Relaxed structures: CdAl4

Films of CdAl4 with (10-11) faces were cut to different thicknesses. Each has the bulk's composition, and bare surfaces. Indices refer to the conventional cell of the ordered crystal (R-3m). On the cubic axes of the simpler crystal in which Al and Cd aren't told apart, (10-11) is of the type {733}. The in-plane lattice was held at the bulk's, and all atoms relaxed.

The (10-11) surface of CdAl4 (R-3m), 5.0 Å film, relaxed in PBEsol (VASP):
10
Lattice="12.2197 0 0 -0.3392 2.8591 0 0 0 17.5024" pbc="T T F"
Cd 11.798 1.4 7.128
Al 4.655 0.552 7.529
Al 6.721 2.247 7.532
Al 2.079 0.247 7.561
Al 9.297 2.553 7.562
Al 9.462 1.122 9.941
Al 1.905 1.676 9.94
Al 6.886 0.817 9.973
Al 4.481 1.981 9.97
Cd 11.624 2.829 10.374

The (10-11) surface of CdAl4 (R-3m), 7.5 Å film, relaxed in PBEsol (VASP):
15
Lattice="12.2197 0 0 -0.3392 2.8591 0 0 0 19.9899" pbc="T T F"
Al 5.125 0.608 6.936
Cd 0.032 1.453 7.234
Al 9.562 2.584 7.357
Al 2.623 0.311 7.864
Al 6.985 2.278 8.127
Al 4.485 1.982 9.368
Al 9.229 1.095 9.725
Cd 11.541 2.819 9.995
Al 1.973 1.684 10.264
Al 6.717 0.797 10.622
Al 4.217 0.5 11.863
Al 8.579 2.467 12.126
Al 1.64 0.195 12.633
Cd 11.17 1.325 12.756
Al 6.077 2.171 13.054

The (10-11) surface of CdAl4 (R-3m), 10.0 Å film, relaxed in PBEsol (VASP):
20
Lattice="12.2197 0 0 -0.3392 2.8591 0 0 0 22.4775" pbc="T T F"
Al 5.251 0.623 7.055
Cd 0.219 1.476 7.059
Al 9.804 2.613 7.382
Al 2.716 0.322 8.001
Al 7.205 2.304 8.123
Al 4.622 1.998 9.442
Al 9.398 1.115 9.686
Cd 11.729 2.841 9.883
Al 2.089 1.697 10.42
Al 6.877 0.816 10.613
Al 4.326 0.513 11.864
Al 8.774 2.49 12.058
Cd 11.354 1.347 12.594
Al 1.804 0.214 12.792
Al 6.241 2.19 13.035
Al 3.658 1.884 14.354
Al 8.487 1.007 14.477
Al 1.059 1.575 15.096
Al 5.951 0.706 15.422
Cd 10.644 2.712 15.419
